Relaxed structures: HfZr2Pt4Ge4

Hydrostatic pressure was applied to HfZr2Pt4Ge4. The atoms and the lattice relaxed at each pressure.

HfZr2Pt4Ge4 (Immm), at 2 GPa, relaxed in r2SCAN:
{"group": "Immm", "cell": {"a": 4.076, "b": 6.869, "c": 13.329}, "sites": [["Ge", "4h", 0, 0.1934, 0.5], ["Ge", "4i", 0, 0, 0.2103], ["Hf", "2a", 0, 0, 0], ["Pt", "8l", 0, 0.2924, 0.3253], ["Zr", "4j", 0, 0.5, 0.1219]]}

HfZr2Pt4Ge4 (Immm), at 2 GPa, relaxed in PBEsol:
{"group": "Immm", "cell": {"a": 4.053, "b": 6.833, "c": 13.265}, "sites": [["Ge", "4h", 0, 0.1929, 0.5], ["Ge", "4i", 0, 0, 0.2109], ["Hf", "2a", 0, 0, 0], ["Pt", "8l", 0, 0.2933, 0.3253], ["Zr", "4j", 0, 0.5, 0.1213]]}

HfZr2Pt4Ge4 (Immm), at 2 GPa, relaxed in HSE06:
{"group": "Immm", "cell": {"a": 4.067, "b": 6.859, "c": 13.295}, "sites": [["Ge", "4h", 0, 0.1916, 0.5], ["Ge", "4i", 0, 0, 0.2108], ["Hf", "2a", 0, 0, 0], ["Pt", "8l", 0, 0.2929, 0.3252], ["Zr", "4j", 0, 0.5, 0.1223]]}

HfZr2Pt4Ge4 (Immm), at 4 GPa, relaxed in r2SCAN:
{"group": "Immm", "cell": {"a": 4.06, "b": 6.846, "c": 13.287}, "sites": [["Ge", "4h", 0, 0.1932, 0.5], ["Ge", "4i", 0, 0, 0.2103], ["Hf", "2a", 0, 0, 0], ["Pt", "8l", 0, 0.2926, 0.3254], ["Zr", "4j", 0, 0.5, 0.1217]]}

HfZr2Pt4Ge4 (Immm), at 4 GPa, relaxed in PBEsol:
{"group": "Immm", "cell": {"a": 4.037, "b": 6.811, "c": 13.224}, "sites": [["Ge", "4h", 0, 0.1927, 0.5], ["Ge", "4i", 0, 0, 0.2109], ["Hf", "2a", 0, 0, 0], ["Pt", "8l", 0, 0.2934, 0.3254], ["Zr", "4j", 0, 0.5, 0.1212]]}

HfZr2Pt4Ge4 (Immm), at 4 GPa, relaxed in HSE06:
{"group": "Immm", "cell": {"a": 4.052, "b": 6.836, "c": 13.254}, "sites": [["Ge", "4h", 0, 0.1915, 0.5], ["Ge", "4i", 0, 0, 0.2107], ["Hf", "2a", 0, 0, 0], ["Pt", "8l", 0, 0.293, 0.3253], ["Zr", "4j", 0, 0.5, 0.1222]]}

HfZr2Pt4Ge4 (Immm), at 6 GPa, relaxed in r2SCAN:
{"group": "Immm", "cell": {"a": 4.046, "b": 6.824, "c": 13.247}, "sites": [["Ge", "4h", 0, 0.193, 0.5], ["Ge", "4i", 0, 0, 0.2103], ["Hf", "2a", 0, 0, 0], ["Pt", "8l", 0, 0.2927, 0.3255], ["Zr", "4j", 0, 0.5, 0.1216]]}

HfZr2Pt4Ge4 (Immm), at 6 GPa, relaxed in PBEsol:
{"group": "Immm", "cell": {"a": 4.023, "b": 6.79, "c": 13.185}, "sites": [["Ge", "4h", 0, 0.1925, 0.5], ["Ge", "4i", 0, 0, 0.2109], ["Hf", "2a", 0, 0, 0], ["Pt", "8l", 0, 0.2935, 0.3255], ["Zr", "4j", 0, 0.5, 0.121]]}

HfZr2Pt4Ge4 (Immm), at 6 GPa, relaxed in HSE06:
{"group": "Immm", "cell": {"a": 4.037, "b": 6.815, "c": 13.216}, "sites": [["Ge", "4h", 0, 0.1914, 0.5], ["Ge", "4i", 0, 0, 0.2107], ["Hf", "2a", 0, 0, 0], ["Pt", "8l", 0, 0.2931, 0.3254], ["Zr", "4j", 0, 0.5, 0.122]]}

HfZr2Pt4Ge4 (Immm), at 8 GPa, relaxed in r2SCAN:
{"group": "Immm", "cell": {"a": 4.032, "b": 6.804, "c": 13.209}, "sites": [["Ge", "4h", 0, 0.1929, 0.5], ["Ge", "4i", 0, 0, 0.2103], ["Hf", "2a", 0, 0, 0], ["Pt", "8l", 0, 0.2928, 0.3256], ["Zr", "4j", 0, 0.5, 0.1214]]}

HfZr2Pt4Ge4 (Immm), at 8 GPa, relaxed in PBEsol:
{"group": "Immm", "cell": {"a": 4.009, "b": 6.77, "c": 13.147}, "sites": [["Ge", "4h", 0, 0.1924, 0.5], ["Ge", "4i", 0, 0, 0.211], ["Hf", "2a", 0, 0, 0], ["Pt", "8l", 0, 0.2936, 0.3256], ["Zr", "4j", 0, 0.5, 0.1209]]}

HfZr2Pt4Ge4 (Immm), at 8 GPa, relaxed in r2SCAN+rVV10:
{"group": "Immm", "cell": {"a": 4.02, "b": 6.784, "c": 13.175}, "sites": [["Ge", "4h", 0, 0.1931, 0.5], ["Ge", "4i", 0, 0, 0.2103], ["Hf", "2a", 0, 0, 0], ["Pt", "8l", 0, 0.2929, 0.3255], ["Zr", "4j", 0, 0.5, 0.1214]]}

HfZr2Pt4Ge4 (Immm), at 8 GPa, relaxed in HSE06:
{"group": "Immm", "cell": {"a": 4.024, "b": 6.795, "c": 13.178}, "sites": [["Ge", "4h", 0, 0.1913, 0.5], ["Ge", "4i", 0, 0, 0.2107], ["Hf", "2a", 0, 0, 0], ["Pt", "8l", 0, 0.2932, 0.3255], ["Zr", "4j", 0, 0.5, 0.1219]]}
